Relaxed structures: Ru2Ir

Films of Ru2Ir with (0001) faces were cut to different thicknesses. Each has the bulk's composition, and bare surfaces. Indices refer to the conventional cell of the ordered crystal (P-3m1). On the cubic axes of the simpler crystal in which Ru and Ir aren't told apart, (0001) is of the type {111}. The in-plane lattice was held at the bulk's, and all atoms relaxed.

The (0001) surface of Ru2Ir (P-3m1), 6.6 Å film, relaxed in PBEsol (Quantum ESPRESSO):
3
Lattice="2.6752 0 0 -1.3376 2.3168 0 0 0 17.4531" pbc="T T F"
Ru 0 1.545 6.59
Ir 0 0 8.727
Ru 1.338 0.772 10.863

The (0001) surface of Ru2Ir (P-3m1), 13.2 Å film, relaxed in PBEsol (Quantum ESPRESSO):
6
Lattice="2.6752 0 0 -1.3376 2.3168 0 0 0 24.0287" pbc="T T F"
Ru 0 1.545 6.593
Ir 0 0 8.723
Ru 1.338 0.772 10.942
Ru 0 1.545 13.087
Ir 0 0 15.305
Ru 1.338 0.772 17.436

The (0001) surface of Ru2Ir (P-3m1), 19.7 Å film, relaxed in PBEsol (Quantum ESPRESSO):
9
Lattice="2.6752 0 0 -1.3376 2.3168 0 0 0 30.6043" pbc="T T F"
Ru 0 1.545 6.589
Ir 0 0 8.721
Ru 1.338 0.772 10.949
Ru 0 1.545 13.082
Ir 0 0 15.302
Ru 1.338 0.772 17.522
Ru 0 1.545 19.655
Ir 0 0 21.883
Ru 1.338 0.772 24.015
